Fe2IrPt3Ni2 (Pmmm)

Fe2IrPt3Ni2 was built from Fe2CoPt3Ni2 (Pmmm; itself made from FePt2Ni by substitution) by replacing Co by Pd, then replacing Pd by Ir.

Method
Structure relaxed by PBEsol in the program GPAW. Also run on that structure: TPSS (VASP). Relaxed separately: the machine-learned potential PET-OMat-S.

Computing times, on virtual CPUs of a shared server
Method | k-points | One run
PBEsol (GPAW) | 9×9×5 | 4.5 min on 8 CPUs
TPSS (VASP) | 9×9×5 | not given
PET-OMat-S | n/a | under 1 s on 1 CPU
One run is the wall time to compute the 8-atom cell from scratch, at fixed geometry with those k-points, plus any analysis of its bands, orbitals and charges, which differs between methods.

The density of states is a broadened average over interpolated bands, and can be 20% or more from the value at the Fermi level itself. The spins were started parallel, and another order may lie lower.

Structure
The crystal is orthorhombic (Pmmm). Its primitive cell in extended XYZ format, in Å:
8
Lattice="3.8287 0 0 0 3.7899 0 0 0 7.2322" pbc="T T T"
Fe 0 0 5.402
Fe 0 0 1.83
Ir 0 1.895 3.616
Ni 1.914 1.895 5.406
Ni 1.914 1.895 1.826
Pt 1.914 0 0
Pt 0 1.895 0
Pt 1.914 0 3.616

Stability
At 0 K, PET-OMat-S finds no imaginary vibration in a supercell of 32 atoms.

Properties
Property | Method and value
Formation energy (eV/atom) | PBEsol gives −0.120, PET-OMat-S gives −0.157
Spin moment per atom (μB) | PBEsol gives 1.18, TPSS gives 1.22
Volume per atom (Å³) | PBEsol gives 13.12, PET-OMat-S gives 13.53
Bulk modulus (GPa) | PET-OMat-S gives 140
Density of states at E_F (states/eV per atom) | PBEsol gives 0.88, TPSS gives 0.74

It has no band gap in PBEsol, and the states at the Fermi level are mainly Fe d, Ni d and Pt d.